Relaxed structures: GeSe2

In GeSe2, one Ge atom in 12 (site 1 of 2) was replaced by Ta or W. All runs used one cell of 36 atoms, in which the atoms and the lattice relaxed.

W substituting for Ge (site 1 of 2) in GeSe2 (Fdd2), 1 in 12, relaxed in r2SCAN (doubtful):
{"group": "C2", "cell": {"a": 12.424, "b": 7.419, "c": 24.003, "beta": 90.56}, "sites": [["Ge", "2b", 0, 0.5115, 0.5], ["Ge", "4c", 0.1239, 0.2489, 0.6119], ["Ge", "4c", 0.1242, 0.499, 0.3632], ["Ge", "4c", 0.125, 0.7443, 0.1125], ["Ge", "4c", 0.1277, 0.0006, 0.8616], ["Ge", "4c", 0.25, 0.7489, 0.2517], ["Se", "4c", 0.044, 0.2101, 0.9292], ["Se", "4c", 0.0481, 0.7094, 0.4264], ["Se", "4c", 0.0614, 0.1983, 0.3726], ["Se", "4c", 0.0623, 0.7007, 0.876], ["Se", "4c", 0.0843, 0.605, 0.2724], ["Se", "4c", 0.0978, 0.0662, 0.7657], ["Se", "4c", 0.1616, 0.3543, 0.5214], ["Se", "4c", 0.1705, 0.8721, 0.0237], ["Se", "4c", 0.1869, 0.443, 0.118], ["Se", "4c", 0.19, 0.9492, 0.62], ["Se", "4c", 0.2011, 0.4552, 0.6765], ["Se", "4c", 0.209, 0.9461, 0.1763], ["W", "2a", 0, 0.0082, 0]]}

W substituting for Ge (site 1 of 2) in GeSe2 (Fdd2), 1 in 12, relaxed in PBEsol:
{"group": "C2", "cell": {"a": 12.406, "b": 7.131, "c": 23.661, "beta": 90.99}, "sites": [["Ge", "2b", 0, 0.5293, 0.5], ["Ge", "4c", 0.1184, 0.5129, 0.3615], ["Ge", "4c", 0.1222, 0.9949, 0.8586], ["Ge", "4c", 0.1263, 0.2614, 0.6122], ["Ge", "4c", 0.1314, 0.7305, 0.1085], ["Ge", "4c", 0.2484, 0.746, 0.2512], ["Se", "4c", 0.0362, 0.2186, 0.9272], ["Se", "4c", 0.0473, 0.7376, 0.4255], ["Se", "4c", 0.0527, 0.6822, 0.8709], ["Se", "4c", 0.0587, 0.1998, 0.3739], ["Se", "4c", 0.0734, 0.6255, 0.2698], ["Se", "4c", 0.1147, 0.0162, 0.7575], ["Se", "4c", 0.1645, 0.3698, 0.5202], ["Se", "4c", 0.1707, 0.8634, 0.017], ["Se", "4c", 0.1953, 0.9508, 0.6212], ["Se", "4c", 0.1968, 0.4185, 0.1109], ["Se", "4c", 0.2002, 0.4751, 0.6795], ["Se", "4c", 0.2297, 0.9379, 0.1693], ["W", "2a", 0, 0.0108, 0]]}
